Cubic NbMnFeGa from first principles

NbMnFeGa was built from VMnFeGa (F-43m) by rearranging the Mn and Fe atoms into a pattern of space group P-43m, then replacing V by Nb.

Our DFT code relaxed the cell in r2SCAN, with our DFT code's soft PAW datasets, plane waves to 500 eV, Gaussian smearing of 0.1 eV. A copy was also relaxed with PBEsol (our DFT code) and the machine-learned potential MACE-MPA-0.

Computing times, on virtual CPUs of a shared AMD EPYC server
Method | k-points | One run
r2SCAN (our DFT code) | 6×6×6 | 1.9 min on 2 CPUs
r2SCAN (GPAW) | 6×6×6 | not given
PBEsol (our DFT code) | 6×6×6 | 2.9 min on 1 CPU
HISS (our DFT code) | 3×3×3 | 2.4 min on 4 CPUs
HSE06 (our DFT code) | 3×3×3 | 92 s on 4 CPUs
MACE-MPA-0 | n/a | under 1 s on 1 CPU
PBEsol+DMFT (w2dynamics) | 6×6×6 | not given
One run is the wall time to compute the 16-atom cell from scratch, at fixed geometry with those k-points, plus any analysis of its bands, orbitals and charges, which differs between methods. DMFT's k-points and times are for primitive cells, which can have fewer atoms, and one run covers its bands and all the iterations of its loop.

r2SCAN tends to overstate a metal's moments. The formation energy's elemental references include antiferromagnetic fcc Mn. The spins were started parallel, and another order may lie lower.

The crystal is cubic (P-43m). Its primitive cell in extended XYZ format, in Å:
16
Lattice="-3.5397 -5.0059 0 -3.5397 2.503 4.3353 -3.5397 2.503 -4.3353" pbc="T T T"
Nb -3.564 -4.938 0
Nb -7.008 -2.503 0
Nb -3.564 -1.285 -2.109
Nb -3.564 -1.285 2.109
Mn -4.425 1.251 2.168
Mn -4.425 1.251 -2.168
Mn -7.964 0 0
Mn -6.195 2.503 0
Fe -4.425 -2.503 0
Fe -6.195 -1.251 -2.168
Fe -6.195 -1.251 2.168
Fe -2.655 0 0
Ga -5.304 -0.015 0
Ga -1.785 -2.503 0
Ga -5.304 -3.747 2.155
Ga -5.304 -3.747 -2.155

Method | Formation energy (eV/atom) | Spin moment per atom (μB) | Volume per atom (Å³) | Bulk modulus (GPa)
r2SCAN | −0.139 | 1.27 | 14.40 | n/a
PBEsol | −0.249 | 0.24 | 12.71 | n/a
MACE-MPA-0 | −0.226 | n/a | 13.69 | 184

It has no band gap in r2SCAN, and the states at the Fermi level are mainly Fe d and Mn d. r2SCAN-L in the program VASP has no result, as it failed a test of convergence. Dynamical mean-field theory (PBEsol+DMFT in w2dynamics; U = 6.6 eV and J = 0.82 eV on Fe d; U = 6 eV and J = 0.76 eV on Mn d; U = 3 eV and J = 0.48 eV on Nb d) describes the paramagnet at 600 K. Such results depend on U and J. The paramagnet is a metal whose quasiparticles are damped, so its mass enhancement is rough. It has a mass enhancement of 2.6 and unscreened d moments of up to 1.8 μB.

At 0 K, PBEsol finds no imaginary vibration at the zone centre.